Relaxed structures: SnGeSi

A uniaxial stress strained SnGeSi along [11-20]. Positive strain is tensile. The atoms and the rest of the lattice relaxed, so that the only stress is the imposed one.

SnGeSi (P3m1), relaxed in r2SCAN (our DFT code):
{"group": "P3m1", "cell": {"a": 4.173, "c": 10.242}, "sites": [["Ge", "1b", "1/3", "2/3", 0.0014], ["Ge", "1c", "2/3", "1/3", 0.5821], ["Si", "1a", 0, 0, 0.6532], ["Si", "1c", "2/3", "1/3", 0.3469], ["Sn", "1a", 0, 0, 0.9075], ["Sn", "1b", "1/3", "2/3", 0.2589]]}

SnGeSi (P3m1), relaxed in PBE+D3(BJ) (VASP):
{"group": "P3m1", "cell": {"a": 4.189, "c": 10.275}, "sites": [["Ge", "1b", "1/3", "2/3", 0.0017], ["Ge", "1c", "2/3", "1/3", 0.5823], ["Si", "1a", 0, 0, 0.6529], ["Si", "1c", "2/3", "1/3", 0.3469], ["Sn", "1a", 0, 0, 0.907], ["Sn", "1b", "1/3", "2/3", 0.2593]]}

SnGeSi (P3m1), relaxed in SCAN (VASP):
{"group": "P3m1", "cell": {"a": 4.172, "c": 10.246}, "sites": [["Ge", "1b", "1/3", "2/3", 0.0015], ["Ge", "1c", "2/3", "1/3", 0.5821], ["Si", "1a", 0, 0, 0.6532], ["Si", "1c", "2/3", "1/3", 0.3469], ["Sn", "1a", 0, 0, 0.9075], ["Sn", "1b", "1/3", "2/3", 0.2588]]}

SnGeSi (P3m1), -1% uniaxial strain along [11-20], relaxed in r2SCAN (our DFT code):
{"group": "Cm", "cell": {"a": 7.249, "b": 4.132, "c": 10.257, "beta": 90.18}, "sites": [["Ge", "2a", 0.0008, 0, 0.9983], ["Ge", "2a", 0.1663, 0.5, 0.418], ["Si", "2a", 0.1672, 0.5, 0.6528], ["Si", "2a", 0.3335, 0, 0.3467], ["Sn", "2a", 0.3328, 0, 0.0928], ["Sn", "2a", 0.4994, 0.5, 0.7413]]}

SnGeSi (P3m1), -1% uniaxial strain along [11-20], relaxed in PBEsol (our DFT code):
{"group": "Cm", "cell": {"a": 7.235, "b": 4.122, "c": 10.233, "beta": 90.2}, "sites": [["Ge", "2a", 0.0009, 0, 0.9982], ["Ge", "2a", 0.1662, 0.5, 0.4174], ["Si", "2a", 0.1672, 0.5, 0.6525], ["Si", "2a", 0.3336, 0, 0.3472], ["Sn", "2a", 0.3328, 0, 0.0935], ["Sn", "2a", 0.4992, 0.5, 0.7412]]}

SnGeSi (P3m1), -1% uniaxial strain along [11-20], relaxed in PBE+D3(BJ) (VASP):
{"group": "Cm", "cell": {"a": 7.276, "b": 4.147, "c": 10.288, "beta": 90.2}, "sites": [["Ge", "2a", 0.0009, 0, 0.9981], ["Ge", "2a", 0.1663, 0.5, 0.4177], ["Si", "2a", 0.1672, 0.5, 0.6528], ["Si", "2a", 0.3336, 0, 0.347], ["Sn", "2a", 0.3328, 0, 0.0934], ["Sn", "2a", 0.4993, 0.5, 0.741]]}

SnGeSi (P3m1), -2% uniaxial strain along [11-20], relaxed in r2SCAN (our DFT code):
{"group": "Cm", "cell": {"a": 7.269, "b": 4.09, "c": 10.272, "beta": 90.36}, "sites": [["Ge", "2a", 0.0015, 0, 0.998], ["Ge", "2a", 0.166, 0.5, 0.4181], ["Si", "2a", 0.1677, 0.5, 0.6525], ["Si", "2a", 0.3337, 0, 0.3466], ["Sn", "2a", 0.3323, 0, 0.0932], ["Sn", "2a", 0.4988, 0.5, 0.7416]]}

SnGeSi (P3m1), -2% uniaxial strain along [11-20], relaxed in PBEsol (our DFT code):
{"group": "Cm", "cell": {"a": 7.258, "b": 4.08, "c": 10.25, "beta": 90.38}, "sites": [["Ge", "2a", 0.0018, 0, 0.9979], ["Ge", "2a", 0.1658, 0.5, 0.4175], ["Si", "2a", 0.1677, 0.5, 0.6522], ["Si", "2a", 0.3339, 0, 0.3471], ["Sn", "2a", 0.3323, 0, 0.0939], ["Sn", "2a", 0.4985, 0.5, 0.7414]]}

SnGeSi (P3m1), -2% uniaxial strain along [11-20], relaxed in PBE+D3(BJ) (VASP):
{"group": "Cm", "cell": {"a": 7.298, "b": 4.105, "c": 10.303, "beta": 90.38}, "sites": [["Ge", "2a", 0.0018, 0, 0.9978], ["Ge", "2a", 0.1659, 0.5, 0.4178], ["Si", "2a", 0.1676, 0.5, 0.6524], ["Si", "2a", 0.3338, 0, 0.347], ["Sn", "2a", 0.3323, 0, 0.0938], ["Sn", "2a", 0.4985, 0.5, 0.7412]]}

SnGeSi (P3m1), -3% uniaxial strain along [11-20], relaxed in r2SCAN (our DFT code):
{"group": "Cm", "cell": {"a": 7.289, "b": 4.048, "c": 10.287, "beta": 90.53}, "sites": [["Ge", "2a", 0.0023, 0, 0.9977], ["Ge", "2a", 0.1656, 0.5, 0.4182], ["Si", "2a", 0.1683, 0.5, 0.6521], ["Si", "2a", 0.3339, 0, 0.3465], ["Sn", "2a", 0.3319, 0, 0.0936], ["Sn", "2a", 0.4981, 0.5, 0.7418]]}

SnGeSi (P3m1), -3% uniaxial strain along [11-20], relaxed in PBEsol (our DFT code):
{"group": "Cm", "cell": {"a": 7.281, "b": 4.039, "c": 10.269, "beta": 90.56}, "sites": [["Ge", "2a", 0.0028, 0, 0.9975], ["Ge", "2a", 0.1653, 0.5, 0.4176], ["Si", "2a", 0.1682, 0.5, 0.6518], ["Si", "2a", 0.3342, 0, 0.3471], ["Sn", "2a", 0.3318, 0, 0.0944], ["Sn", "2a", 0.4977, 0.5, 0.7417]]}

SnGeSi (P3m1), -3% uniaxial strain along [11-20], relaxed in PBE+D3(BJ) (VASP):
{"group": "Cm", "cell": {"a": 7.318, "b": 4.063, "c": 10.321, "beta": 90.56}, "sites": [["Ge", "2a", 0.0028, 0, 0.9974], ["Ge", "2a", 0.1654, 0.5, 0.4178], ["Si", "2a", 0.1681, 0.5, 0.652], ["Si", "2a", 0.3341, 0, 0.347], ["Sn", "2a", 0.3319, 0, 0.0944], ["Sn", "2a", 0.4977, 0.5, 0.7414]]}

SnGeSi (P3m1), -3% uniaxial strain along [11-20], relaxed in SCAN (VASP):
{"group": "Cm", "cell": {"a": 7.288, "b": 4.047, "c": 10.292, "beta": 90.54}, "sites": [["Ge", "2a", 0.0029, 0, 0.9977], ["Ge", "2a", 0.1654, 0.5, 0.4181], ["Si", "2a", 0.1678, 0.5, 0.652], ["Si", "2a", 0.3337, 0, 0.3467], ["Sn", "2a", 0.3324, 0, 0.0937], ["Sn", "2a", 0.4978, 0.5, 0.7419]]}

SnGeSi (P3m1), -3% uniaxial strain along [11-20], other dimensions held, relaxed in r2SCAN (our DFT code):
{"group": "Cm", "cell": {"a": 7.228, "b": 4.048, "c": 10.242, "beta": 90.0}, "sites": [["Ge", "2a", 0.0024, 0, 0.9977], ["Ge", "2a", 0.1658, 0.5, 0.4181], ["Si", "2a", 0.1677, 0.5, 0.6521], ["Si", "2a", 0.3342, 0, 0.3466], ["Sn", "2a", 0.3321, 0, 0.0937], ["Sn", "2a", 0.4977, 0.5, 0.7419]]}

SnGeSi (P3m1), -3% uniaxial strain along [11-20], other dimensions held, relaxed in PBEsol (our DFT code):
{"group": "Cm", "cell": {"a": 7.211, "b": 4.039, "c": 10.217, "beta": 90.0}, "sites": [["Ge", "2a", 0.0029, 0, 0.9975], ["Ge", "2a", 0.1656, 0.5, 0.4174], ["Si", "2a", 0.1676, 0.5, 0.6517], ["Si", "2a", 0.3345, 0, 0.3471], ["Sn", "2a", 0.3322, 0, 0.0945], ["Sn", "2a", 0.4972, 0.5, 0.7418]]}

SnGeSi (P3m1), -3% uniaxial strain along [11-20], other dimensions held, relaxed in PBE+D3(BJ) (VASP):
{"group": "Cm", "cell": {"a": 7.255, "b": 4.063, "c": 10.275, "beta": 90.0}, "sites": [["Ge", "2a", 0.0029, 0, 0.9974], ["Ge", "2a", 0.1657, 0.5, 0.4176], ["Si", "2a", 0.1675, 0.5, 0.6518], ["Si", "2a", 0.3345, 0, 0.3471], ["Sn", "2a", 0.3322, 0, 0.0945], ["Sn", "2a", 0.4972, 0.5, 0.7415]]}
